Relaxed structures: Hf2Ti3CN4

The amount of B in Hf2Ti3CN4 was varied, by putting it in place of one N atom (site 3 of 4) in cells of 30 and 10 atoms. In each cell the atoms and the lattice relaxed.

B substituting for N (site 3 of 4) in Hf2Ti3CN4 (R3m), 8.33% B, relaxed in PBE (VASP):
30
Lattice="-4.695 -2.7107 0.0004 -4.6952 2.711 0.0002 1.5658 0.904 -12.6665" pbc="T T T"
Ti -3.128 -1.806 -12.499
Ti -4.695 0.904 -12.517
Ti -1.565 0.904 -12.517
N -6.258 -0.001 -11.344
N -3.13 0.003 -11.344
N -0.001 0 -11.344
Ti -4.696 -0.9 -10.165
Ti -1.564 -0.903 -10.165
Ti -3.127 1.805 -10.165
N -3.131 -1.808 -8.973
N -4.694 0.906 -8.972
N -1.563 0.903 -8.972
Ti -6.26 0.001 -7.712
Ti -3.129 0 -7.712
Ti -0.001 -0.001 -7.721
C -4.695 -0.907 -6.523
C -1.561 -0.901 -6.523
C -3.133 1.809 -6.523
Hf -3.114 -1.798 -5.17
Hf -4.695 0.886 -5.17
Hf -1.58 0.913 -5.17
B 0 0 -3.764
N -6.26 0 -3.741
N -3.13 0 -3.741
Hf -4.695 -0.901 -2.42
Hf -1.567 -0.905 -2.419
Hf -3.128 1.806 -2.42
N -3.135 -1.81 -1.095
N -4.695 0.91 -1.094
N -1.559 0.901 -1.094

B substituting for N (site 3 of 4) in Hf2Ti3CN4 (R3m), 25% B, relaxed in PBE (VASP):
10
Lattice="3.1275 0 0 1.5638 -2.7085 0 -1.5638 0.9028 -13.0166" pbc="T T T"
Ti 3.128 -1.806 -12.78
N 0 0 -11.634
Ti 1.564 -0.903 -10.454
N 3.128 -1.806 -9.234
Ti 0 0 -7.999
C 1.564 -0.903 -6.787
Hf 3.128 -1.806 -5.421
B 0 0 -3.876
Hf 1.564 -0.903 -2.373
N 3.128 -1.806 -1.034
